Relaxed structures: NbC

Biaxial strain was applied to NbC in the (110) plane. Positive strain is tensile. The atoms and the rest of the lattice relaxed, so that the only stress is the imposed one.

NbC (Fm-3m), relaxed in SOGGA (VASP):
{"group": "Fm-3m", "cell": {"a": 4.437}, "sites": [["C", "4b", 0, 0, 0.5], ["Nb", "4a", 0, 0, 0]]}

NbC (Fm-3m), relaxed in r2SCAN+D3(BJ) (our DFT code):
{"group": "Fm-3m", "cell": {"a": 4.466}, "sites": [["C", "4b", 0, 0, 0.5], ["Nb", "4a", 0, 0, 0]]}

NbC (Fm-3m), -1% biaxial strain in the (110) plane, relaxed in r2SCAN (our DFT code):
{"group": "Immm", "cell": {"a": 3.137, "b": 3.191, "c": 4.437}, "sites": [["C", "2c", 0, 0, 0.5], ["Nb", "2a", 0, 0, 0]]}

NbC (Fm-3m), -1% biaxial strain in the (110) plane, relaxed in PBEsol (our DFT code):
{"group": "Immm", "cell": {"a": 3.115, "b": 3.168, "c": 4.405}, "sites": [["C", "2c", 0, 0, 0.5], ["Nb", "2a", 0, 0, 0]]}

NbC (Fm-3m), -1% biaxial strain in the (110) plane, relaxed in LDA (VASP):
{"group": "Immm", "cell": {"a": 3.118, "b": 3.172, "c": 4.409}, "sites": [["C", "2c", 0, 0, 0.5], ["Nb", "2a", 0, 0, 0]]}

NbC (Fm-3m), -1% biaxial strain in the (110) plane, relaxed in r2SCAN+D3(BJ) (our DFT code):
{"group": "Immm", "cell": {"a": 3.126, "b": 3.179, "c": 4.421}, "sites": [["C", "2c", 0, 0, 0.5], ["Nb", "2a", 0, 0, 0]]}

NbC (Fm-3m), -1% biaxial strain in the (110) plane, relaxed in HSE06 (our DFT code):
{"group": "Immm", "cell": {"a": 3.117, "b": 3.171, "c": 4.408}, "sites": [["C", "2c", 0, 0, 0.5], ["Nb", "2a", 0, 0, 0]]}

NbC (Fm-3m), +1% biaxial strain in the (110) plane, relaxed in r2SCAN (our DFT code):
{"group": "Immm", "cell": {"a": 3.149, "b": 3.201, "c": 4.527}, "sites": [["C", "2c", 0, 0, 0.5], ["Nb", "2a", 0, 0, 0]]}

NbC (Fm-3m), +1% biaxial strain in the (110) plane, relaxed in PBEsol (our DFT code):
{"group": "Immm", "cell": {"a": 3.126, "b": 3.178, "c": 4.494}, "sites": [["C", "2c", 0, 0, 0.5], ["Nb", "2a", 0, 0, 0]]}

NbC (Fm-3m), +1% biaxial strain in the (110) plane, relaxed in LDA (VASP):
{"group": "Immm", "cell": {"a": 3.128, "b": 3.181, "c": 4.499}, "sites": [["C", "2c", 0, 0, 0.5], ["Nb", "2a", 0, 0, 0]]}

NbC (Fm-3m), +1% biaxial strain in the (110) plane, relaxed in r2SCAN+D3(BJ) (our DFT code):
{"group": "Immm", "cell": {"a": 3.138, "b": 3.189, "c": 4.511}, "sites": [["C", "2c", 0, 0, 0.5], ["Nb", "2a", 0, 0, 0]]}

NbC (Fm-3m), +1% biaxial strain in the (110) plane, relaxed in HSE06 (our DFT code):
{"group": "Immm", "cell": {"a": 3.127, "b": 3.18, "c": 4.498}, "sites": [["C", "2c", 0, 0, 0.5], ["Nb", "2a", 0, 0, 0]]}

NbC (Fm-3m), +2% biaxial strain in the (110) plane, relaxed in r2SCAN (our DFT code):
{"group": "Immm", "cell": {"a": 3.13, "b": 3.233, "c": 4.571}, "sites": [["C", "2c", 0, 0, 0.5], ["Nb", "2a", 0, 0, 0]]}

NbC (Fm-3m), +2% biaxial strain in the (110) plane, relaxed in PBEsol (our DFT code):
{"group": "Immm", "cell": {"a": 3.107, "b": 3.21, "c": 4.539}, "sites": [["C", "2c", 0, 0, 0.5], ["Nb", "2a", 0, 0, 0]]}

NbC (Fm-3m), +2% biaxial strain in the (110) plane, relaxed in LDA (VASP):
{"group": "Immm", "cell": {"a": 3.109, "b": 3.212, "c": 4.543}, "sites": [["C", "2c", 0, 0, 0.5], ["Nb", "2a", 0, 0, 0]]}

NbC (Fm-3m), +2% biaxial strain in the (110) plane, relaxed in SOGGA (VASP):
{"group": "Immm", "cell": {"a": 3.098, "b": 3.2, "c": 4.526}, "sites": [["C", "2c", 0, 0, 0.5], ["Nb", "2a", 0, 0, 0]]}

NbC (Fm-3m), +2% biaxial strain in the (110) plane, relaxed in r2SCAN+D3(BJ) (our DFT code):
{"group": "Immm", "cell": {"a": 3.119, "b": 3.221, "c": 4.555}, "sites": [["C", "2c", 0, 0, 0.5], ["Nb", "2a", 0, 0, 0]]}

NbC (Fm-3m), +2% biaxial strain in the (110) plane, relaxed in HSE06 (our DFT code):
{"group": "Immm", "cell": {"a": 3.11, "b": 3.212, "c": 4.542}, "sites": [["C", "2c", 0, 0, 0.5], ["Nb", "2a", 0, 0, 0]]}

NbC (Fm-3m), +2% biaxial strain in the (110) plane, other dimensions held, relaxed in r2SCAN (our DFT code):
{"group": "Immm", "cell": {"a": 3.169, "b": 3.233, "c": 4.571}, "sites": [["C", "2c", 0, 0, 0.5], ["Nb", "2a", 0, 0, 0]]}

NbC (Fm-3m), +2% biaxial strain in the (110) plane, other dimensions held, relaxed in PBEsol (our DFT code):
{"group": "Immm", "cell": {"a": 3.147, "b": 3.21, "c": 4.539}, "sites": [["C", "2c", 0, 0, 0.5], ["Nb", "2a", 0, 0, 0]]}

NbC (Fm-3m), +2% biaxial strain in the (110) plane, other dimensions held, relaxed in LDA (VASP):
{"group": "Immm", "cell": {"a": 3.149, "b": 3.212, "c": 4.543}, "sites": [["C", "2c", 0, 0, 0.5], ["Nb", "2a", 0, 0, 0]]}

NbC (Fm-3m), +2% biaxial strain in the (110) plane, other dimensions held, relaxed in r2SCAN+D3(BJ) (our DFT code):
{"group": "Immm", "cell": {"a": 3.158, "b": 3.221, "c": 4.555}, "sites": [["C", "2c", 0, 0, 0.5], ["Nb", "2a", 0, 0, 0]]}

NbC (Fm-3m), +2% biaxial strain in the (110) plane, other dimensions held, relaxed in HSE06 (our DFT code):
{"group": "Immm", "cell": {"a": 3.149, "b": 3.212, "c": 4.542}, "sites": [["C", "2c", 0, 0, 0.5], ["Nb", "2a", 0, 0, 0]]}
